Crystal record: Pr4Mn3Ge16 (P4/mmm)

The starting structure is that of Tb4Co3Ga16 (P4/mmm), with Tb replaced by Pr, Co replaced by Mn, and Ga replaced by Ge.

Method
VASP relaxed the atoms and the lattice in PBE, with PBE PAW potentials (Mn_pv, Ge_d, Pr_3), a 520 eV cutoff, Gaussian smearing of 0.1 eV and 4×4×2 k-points along the computed cell's own vectors. The spins are collinear and spin–orbit coupling is left out, so no moment has an orbital part. An atom's moment is the part within a sphere round it, so the atoms' moments needn't add up to the cell's. In a test, such moments on V to Ni lay typically 0.2 to 0.4 μB from measured ordered moments.

Computing times, on virtual CPUs of a shared server
Method | k-points | Work | Runs | Total CPU time
PBE (VASP) | 4×4×2 | 1 cell of 23 atoms, relaxed | 3 | 3.2 h
A total includes any relaxation, mostly from another method's geometry, and further runs for band edges, spin states, other properties or references, whose cells and meshes can differ.

The 4f electrons of Pr are frozen in the core, as in Pr³⁺, so no computed moment includes theirs. By Hund's rules the free ion has 3.2 μB, from spin and orbit together, and a crystal's field can lower that. The PBE formation energy is against the pure elements, each relaxed by the same method, and has no fitted corrections. In a test on known compounds, such values lay typically 0.05 eV per atom from measured enthalpies, and over 0.18 in one case of ten. It doesn't show whether the crystal is stable against other compounds.

Structure
The crystal is tetragonal, P4/mmm (No. 123), with a = 6.166 Å, c = 11.716 Å. These and the sites are of the conventional cell, and the computed one has 23 atoms.

Element | Site | Position | Spin moment in PBE, without the 4f electrons of Pr (μB)
Mn | 2e | 0, 1/2, 1/2 | −0.27
Mn | 1a | 0, 0, 0 | 2.99
Ge | 8r | 0.2510, 0.2510, 0.3900 | 0.00
Ge | 4j | 0.2900, 0.2900, 0 | −0.02
Ge | 2h | 1/2, 1/2, 0.2285 | −0.01
Ge | 2g | 0, 0, 0.2311 | −0.02
Pr | 4i | 0, 1/2, 0.2000 | 0.01

Results
Net spin moment of the 23-atom cell, without the 4f electrons of Pr: PBE gives 2.40 μB
Formation energy: PBE gives −0.305 eV/atom
Volume: PBE gives 19.37 Å³ per atom

In PBE the state given has antiparallel spins that don't cancel, and no gap or one of under 0.1 eV. Its spins started with sizes of 4 μB on Mn. The crystal was relaxed from a start with parallel spins. No other order was tried, so the true one is left open. The relaxation kept the symmetry of the atoms and their starting spins. Any distortions of under 0.02 Å were then averaged out.